Relaxed structures: ZrSnS3Te

In ZrSnS3Te, every Sn atom was replaced by Ge, Hf or W. Each began in the structure of ZrSnS3Te, and the atoms and the lattice relaxed within its symmetry.

ZrSnS3Te (P3m1), relaxed in r2SCAN+rVV10 (our DFT code):
{"group": "P3m1", "cell": {"a": 3.743, "c": 12.418}, "sites": [["S", "1a", 0, 0, 0.2484], ["S", "1c", "2/3", "1/3", 0.0169], ["S", "1c", "2/3", "1/3", 0.4939], ["Sn", "1b", "1/3", "2/3", 0.1329], ["Te", "1b", "1/3", "2/3", 0.7572], ["Zr", "1a", 0, 0, 0.6008]]}

ZrSnS3Te (P3m1), relaxed in LDA (VASP):
{"group": "P3m1", "cell": {"a": 3.677, "c": 12.011}, "sites": [["S", "1a", 0, 0, 0.253], ["S", "1c", "2/3", "1/3", 0.0107], ["S", "1c", "2/3", "1/3", 0.4895], ["Sn", "1b", "1/3", "2/3", 0.1325], ["Te", "1b", "1/3", "2/3", 0.7637], ["Zr", "1a", 0, 0, 0.6005]]}

ZrSnS3Te (P3m1), relaxed in vdW-DF2 (VASP):
{"group": "P3m1", "cell": {"a": 3.898, "c": 12.749}, "sites": [["S", "1a", 0, 0, 0.2505], ["S", "1c", "2/3", "1/3", 0.0171], ["S", "1c", "2/3", "1/3", 0.4969], ["Sn", "1b", "1/3", "2/3", 0.1341], ["Te", "1b", "1/3", "2/3", 0.7533], ["Zr", "1a", 0, 0, 0.5981]]}

ZrSnS3Te (P3m1), relaxed in optB88-vdW (CP2K):
{"group": "P3m1", "cell": {"a": 3.796, "c": 12.326}, "sites": [["S", "1a", 0, 0, 0.2546], ["S", "1c", "2/3", "1/3", 0.0148], ["S", "1c", "2/3", "1/3", 0.4921], ["Sn", "1b", "1/3", "2/3", 0.1351], ["Te", "1b", "1/3", "2/3", 0.7561], ["Zr", "1a", 0, 0, 0.5973]]}

ZrGeS3Te (P3m1), relaxed in rVV10 (our DFT code):
{"group": "P3m1", "cell": {"a": 3.67, "c": 12.213}, "sites": [["Ge", "1b", "1/3", "2/3", 0.1329], ["S", "1a", 0, 0, 0.2443], ["S", "1c", "2/3", "1/3", 0.0198], ["S", "1c", "2/3", "1/3", 0.4861], ["Te", "1b", "1/3", "2/3", 0.7671], ["Zr", "1a", 0, 0, 0.5999]]}

ZrGeS3Te (P3m1), relaxed in LDA (VASP):
{"group": "P3m1", "cell": {"a": 3.54, "c": 11.881}, "sites": [["Ge", "1b", "1/3", "2/3", 0.1324], ["S", "1a", 0, 0, 0.2443], ["S", "1c", "2/3", "1/3", 0.0185], ["S", "1c", "2/3", "1/3", 0.4819], ["Te", "1b", "1/3", "2/3", 0.772], ["Zr", "1a", 0, 0, 0.6009]]}

ZrHfS3Te (P3m1), relaxed in r2SCAN+rVV10 (our DFT code):
{"group": "P3m1", "cell": {"a": 3.725, "c": 12.442}, "sites": [["Hf", "1b", "1/3", "2/3", 0.1343], ["S", "1a", 0, 0, 0.2463], ["S", "1c", "2/3", "1/3", 0.0218], ["S", "1c", "2/3", "1/3", 0.4919], ["Te", "1b", "1/3", "2/3", 0.756], ["Zr", "1a", 0, 0, 0.5996]]}

ZrHfS3Te (P3m1), relaxed in rVV10 (our DFT code):
{"group": "P3m1", "cell": {"a": 3.753, "c": 12.401}, "sites": [["Hf", "1b", "1/3", "2/3", 0.1348], ["S", "1a", 0, 0, 0.2488], ["S", "1c", "2/3", "1/3", 0.02], ["S", "1c", "2/3", "1/3", 0.4894], ["Te", "1b", "1/3", "2/3", 0.7588], ["Zr", "1a", 0, 0, 0.5982]]}

ZrHfS3Te (P3m1), relaxed in LDA (VASP):
{"group": "P3m1", "cell": {"a": 3.63, "c": 12.157}, "sites": [["Hf", "1b", "1/3", "2/3", 0.1345], ["S", "1a", 0, 0, 0.2502], ["S", "1c", "2/3", "1/3", 0.0177], ["S", "1c", "2/3", "1/3", 0.4869], ["Te", "1b", "1/3", "2/3", 0.7617], ["Zr", "1a", 0, 0, 0.5989]]}

ZrWS3Te (P3m1), unstable to distortion according to a learned potential, relaxed in r2SCAN+rVV10 (our DFT code):
{"group": "P3m1", "cell": {"a": 3.499, "c": 12.53}, "sites": [["S", "1a", 0, 0, 0.245], ["S", "1c", "2/3", "1/3", 0.0207], ["S", "1c", "2/3", "1/3", 0.4839], ["Te", "1b", "1/3", "2/3", 0.7663], ["W", "1b", "1/3", "2/3", 0.133], ["Zr", "1a", 0, 0, 0.6011]]}

ZrWS3Te (P3m1), unstable to distortion according to a learned potential, relaxed in rVV10 (our DFT code):
{"group": "P3m1", "cell": {"a": 3.544, "c": 12.517}, "sites": [["S", "1a", 0, 0, 0.2473], ["S", "1c", "2/3", "1/3", 0.0197], ["S", "1c", "2/3", "1/3", 0.4817], ["Te", "1b", "1/3", "2/3", 0.7678], ["W", "1b", "1/3", "2/3", 0.1338], ["Zr", "1a", 0, 0, 0.5997]]}

ZrWS3Te (P3m1), unstable to distortion according to a learned potential, relaxed in LDA (VASP):
{"group": "P3m1", "cell": {"a": 3.41, "c": 12.244}, "sites": [["S", "1a", 0, 0, 0.2496], ["S", "1c", "2/3", "1/3", 0.0157], ["S", "1c", "2/3", "1/3", 0.4783], ["Te", "1b", "1/3", "2/3", 0.7726], ["W", "1b", "1/3", "2/3", 0.1328], ["Zr", "1a", 0, 0, 0.601]]}

ZrWS3Te (P3m1), unstable to distortion according to a learned potential, relaxed in vdW-DF2 (VASP):
{"group": "P3m1", "cell": {"a": 3.671, "c": 12.86}, "sites": [["S", "1a", 0, 0, 0.2432], ["S", "1c", "2/3", "1/3", 0.0257], ["S", "1c", "2/3", "1/3", 0.4878], ["Te", "1b", "1/3", "2/3", 0.7598], ["W", "1b", "1/3", "2/3", 0.1348], ["Zr", "1a", 0, 0, 0.5987]]}

ZrWS3Te (P3m1), unstable to distortion according to a learned potential, relaxed in optB88-vdW (CP2K):
{"group": "P3m1", "cell": {"a": 3.524, "c": 12.533}, "sites": [["S", "1a", 0, 0, 0.2471], ["S", "1c", "2/3", "1/3", 0.022], ["S", "1c", "2/3", "1/3", 0.4818], ["Te", "1b", "1/3", "2/3", 0.7654], ["W", "1b", "1/3", "2/3", 0.1349], ["Zr", "1a", 0, 0, 0.5987]]}

ZrGeS3Te (P3m1), held on the lattice of ZrSnS3Te, relaxed in r2SCAN+rVV10 (our DFT code):
{"group": "P3m1", "cell": {"a": 3.743, "c": 12.418}, "sites": [["Ge", "1b", "1/3", "2/3", 0.1312], ["S", "1a", 0, 0, 0.2356], ["S", "1c", "2/3", "1/3", 0.0259], ["S", "1c", "2/3", "1/3", 0.4954], ["Te", "1b", "1/3", "2/3", 0.76], ["Zr", "1a", 0, 0, 0.6019]]}

ZrGeS3Te (P3m1), held on the lattice of ZrSnS3Te, relaxed in rVV10 (our DFT code):
{"group": "P3m1", "cell": {"a": 3.799, "c": 12.291}, "sites": [["Ge", "1b", "1/3", "2/3", 0.1314], ["S", "1a", 0, 0, 0.2403], ["S", "1c", "2/3", "1/3", 0.021], ["S", "1c", "2/3", "1/3", 0.4935], ["Te", "1b", "1/3", "2/3", 0.7632], ["Zr", "1a", 0, 0, 0.6006]]}

ZrGeS3Te (P3m1), held on the lattice of ZrSnS3Te, relaxed in LDA (VASP):
{"group": "P3m1", "cell": {"a": 3.677, "c": 12.006}, "sites": [["Ge", "1b", "1/3", "2/3", 0.1279], ["S", "1a", 0, 0, 0.2358], ["S", "1c", "2/3", "1/3", 0.018], ["S", "1c", "2/3", "1/3", 0.4943], ["Te", "1b", "1/3", "2/3", 0.7691], ["Zr", "1a", 0, 0, 0.6049]]}
